Computed properties of HfTi2Li3 (P4/mmm)

This crystal was modelled from HfTi2Zn3 (P4/mmm) by replacing Zn by Li.

Method
Our DFT code relaxed the cell in r2SCAN, with our DFT code's soft PAW datasets, plane waves to 500 eV, Gaussian smearing of 0.1 eV. A copy was also relaxed with the hybrid HSE06 (our DFT code), PBEsol (our DFT code) and the machine-learned potential PET-OMat-S.

Computing times, on virtual CPUs of a shared AMD EPYC server
Method | k-points | One run
r2SCAN (our DFT code) | 12×12×4 | 95 s on 1 CPU
PBEsol (our DFT code) | 12×12×4 | 50 s on 1 CPU
r2SCAN+SOC (VASP) | 12×12×4 | not given
r2SCAN (our DFT code, second run) | 12×12×4 | 1.8 min on 1 CPU
N12-SX (VASP) | 7×7×2 | not given
HSE06 (our DFT code) | 11×11×4 | 46 s on 8 CPUs
PET-OMat-S | n/a | under 1 s on 1 CPU
PBEsol+DMFT (w2dynamics) | 12×12×4 | not given
One run is the wall time to compute the 6-atom cell from scratch, at fixed geometry with those k-points, plus any analysis of its bands, orbitals and charges, which differs between methods. DMFT's k-points and times are for primitive cells, which can have fewer atoms, and one run covers its bands and all the iterations of its loop.

r2SCAN tends to overstate a metal's moments. HSE06 tends to make a metal's bands too wide and its moments too large, so a GGA is often nearer to measurement. The density of states is a broadened average over interpolated bands, and can be 20% or more from the value at the Fermi level itself. The spins were started parallel, and another order may lie lower.

Structure
Tetragonal, P4/mmm (No. 123), with a = 3.239 Å, c = 9.837 Å
Ti 2g (0, 0, 0.339)
Li 1d (1/2, 1/2, 1/2), 2h (1/2, 1/2, 0.178)
Hf 1a (0, 0, 0)

Properties
Property | r2SCAN | HSE06 | PBEsol | PET-OMat-S
Formation energy (eV/atom) | 0.485 | 0.475 | 0.516 | 0.467
Spin moment per atom (μB) | 0.33 | 0.42 | 0.14 | n/a
Volume per atom (Å³) | 17.20 | 17.36 | 16.22 | 16.82
Bulk modulus (GPa) | n/a | n/a | n/a | 54
Density of states at E_F (states/eV per atom) | 0.59 | 0.50 | 1.19 | n/a
Highest phonon at Γ (cm⁻¹) | 421 | 425 | n/a | 416

It has no band gap in r2SCAN, and the states at the Fermi level are mainly Ti d and Hf d. It has none in HSE06 either. Dynamical mean-field theory (PBEsol+DMFT in w2dynamics; U = 3.7 eV and J = 0.57 eV on Ti d) describes the paramagnet at 600 K. Such results depend on U and J. The paramagnet is a metal whose quasiparticles are damped, so its mass enhancement is rough. It has a mass enhancement of 1.7 and unscreened d moments of up to 0.9 μB.

Stability
At 0 K, r2SCAN finds no imaginary vibration at the zone centre. In r2SCAN it is unstable against its elements.